Relaxed structures: TiCoSi

Biaxial strain was applied to TiCoSi in the (0001) plane. Positive strain is tensile. Indices refer to the conventional cell of the ordered crystal (P-62m). The atoms and the rest of the lattice relaxed, so that the only stress is the imposed one.

TiCoSi (P-62m), -0.5% biaxial strain in the (0001) plane, relaxed in PBE:
{"group": "P-62m", "cell": {"a": 5.993, "c": 3.732}, "sites": [["Co", "3f", 0, 0.7575, 0], ["Si", "1b", 0, 0, 0.5], ["Si", "2c", "1/3", "2/3", 0], ["Ti", "3g", 0, 0.4358, 0.5]]}

TiCoSi (P-62m), +0.5% biaxial strain in the (0001) plane, relaxed in PBE:
{"group": "P-62m", "cell": {"a": 6.054, "c": 3.697}, "sites": [["Co", "3f", 0, 0.757, 0], ["Si", "1b", 0, 0, 0.5], ["Si", "2c", "1/3", "2/3", 0], ["Ti", "3g", 0, 0.4327, 0.5]]}

TiCoSi (P-62m), +1% biaxial strain in the (0001) plane, relaxed in PBE:
{"group": "P-62m", "cell": {"a": 6.084, "c": 3.679}, "sites": [["Co", "3f", 0, 0.7567, 0], ["Si", "1b", 0, 0, 0.5], ["Si", "2c", "1/3", "2/3", 0], ["Ti", "3g", 0, 0.4311, 0.5]]}

TiCoSi (P-62m), +1% biaxial strain in the (0001) plane, other dimensions held, relaxed in PBE:
{"group": "P-62m", "cell": {"a": 6.084, "c": 3.715}, "sites": [["Co", "3f", 0, 0.757, 0], ["Si", "1b", 0, 0, 0.5], ["Si", "2c", "1/3", "2/3", 0], ["Ti", "3g", 0, 0.4328, 0.5]]}
